Relaxed structures: HfC

In HfC, one C atom in 27 was replaced by Si or S. All runs used one cell of 54 atoms, in which the atoms and the lattice relaxed.

Si substituting for C in HfC (Fm-3m), 1 in 27, relaxed in r2SCAN (our DFT code):
{"group": "Fm-3m", "cell": {"a": 14.002}, "sites": [["C", "24e", 0, 0, 0.1651], ["C", "32f", 0.1668, 0.1668, 0.1668], ["C", "48i", 0, 0.1679, 0.3321], ["Hf", "4a", 0, 0, 0], ["Hf", "24e", 0, 0, 0.3233], ["Hf", "32f", 0.1669, 0.1669, 0.3331], ["Hf", "48h", 0, 0.1672, 0.1672], ["Si", "4b", 0, 0, 0.5]]}

Si substituting for C in HfC (Fm-3m), 1 in 27, relaxed in PBE (VASP):
{"group": "Fm-3m", "cell": {"a": 14.023}, "sites": [["C", "24e", 0, 0, 0.1648], ["C", "32f", 0.1668, 0.1668, 0.1668], ["C", "48i", 0, 0.1678, 0.3322], ["Hf", "4a", 0, 0, 0], ["Hf", "24e", 0, 0, 0.3229], ["Hf", "32f", 0.1669, 0.1669, 0.3331], ["Hf", "48h", 0, 0.1672, 0.1672], ["Si", "4b", 0, 0, 0.5]]}

Si substituting for C in HfC (Fm-3m), 1 in 27, relaxed in PBEsol (our DFT code):
{"group": "Fm-3m", "cell": {"a": 13.9}, "sites": [["C", "24e", 0, 0, 0.1649], ["C", "32f", 0.1668, 0.1668, 0.1668], ["C", "48i", 0, 0.1677, 0.3323], ["Hf", "4a", 0, 0, 0], ["Hf", "24e", 0, 0, 0.323], ["Hf", "32f", 0.1668, 0.1668, 0.3332], ["Hf", "48h", 0, 0.1672, 0.1672], ["Si", "4b", 0, 0, 0.5]]}

Si substituting for C in HfC (Fm-3m), 1 in 27, relaxed in r2SCAN+D3(BJ) (our DFT code):
{"group": "Fm-3m", "cell": {"a": 13.959}, "sites": [["C", "24e", 0, 0, 0.165], ["C", "32f", 0.1668, 0.1668, 0.1668], ["C", "48i", 0, 0.1678, 0.3322], ["Hf", "4a", 0, 0, 0], ["Hf", "24e", 0, 0, 0.3233], ["Hf", "32f", 0.1669, 0.1669, 0.3331], ["Hf", "48h", 0, 0.1672, 0.1672], ["Si", "4b", 0, 0, 0.5]]}

S substituting for C in HfC (Fm-3m), 1 in 27, relaxed in r2SCAN (our DFT code):
{"group": "Fm-3m", "cell": {"a": 13.987}, "sites": [["C", "24e", 0, 0, 0.1654], ["C", "32f", 0.1667, 0.1667, 0.1667], ["C", "48i", 0, 0.1669, 0.3331], ["Hf", "4a", 0, 0, 0], ["Hf", "24e", 0, 0, 0.3233], ["Hf", "32f", 0.1669, 0.1669, 0.3331], ["Hf", "48h", 0, 0.1669, 0.1669], ["S", "4b", 0, 0, 0.5]]}

S substituting for C in HfC (Fm-3m), 1 in 27, relaxed in PBE (VASP):
{"group": "Fm-3m", "cell": {"a": 14.006}, "sites": [["C", "24e", 0, 0, 0.1652], ["C", "32f", 0.1667, 0.1667, 0.1667], ["C", "48i", 0, 0.1669, 0.3331], ["Hf", "4a", 0, 0, 0], ["Hf", "24e", 0, 0, 0.3234], ["Hf", "32f", 0.1669, 0.1669, 0.3331], ["Hf", "48h", 0, 0.1669, 0.1669], ["S", "4b", 0, 0, 0.5]]}

S substituting for C in HfC (Fm-3m), 1 in 27, relaxed in PBEsol (our DFT code):
{"group": "Fm-3m", "cell": {"a": 13.886}, "sites": [["C", "24e", 0, 0, 0.1652], ["C", "32f", 0.1667, 0.1667, 0.1667], ["C", "48i", 0, 0.1669, 0.3331], ["Hf", "4a", 0, 0, 0], ["Hf", "24e", 0, 0, 0.3238], ["Hf", "32f", 0.1669, 0.1669, 0.3331], ["Hf", "48h", 0, 0.1668, 0.1668], ["S", "4b", 0, 0, 0.5]]}

S substituting for C in HfC (Fm-3m), 1 in 27, relaxed in r2SCAN+D3(BJ) (our DFT code):
{"group": "Fm-3m", "cell": {"a": 13.944}, "sites": [["C", "24e", 0, 0, 0.1654], ["C", "32f", 0.1667, 0.1667, 0.1667], ["C", "48i", 0, 0.1669, 0.3331], ["Hf", "4a", 0, 0, 0], ["Hf", "24e", 0, 0, 0.3234], ["Hf", "32f", 0.1669, 0.1669, 0.3331], ["Hf", "48h", 0, 0.1669, 0.1669], ["S", "4b", 0, 0, 0.5]]}
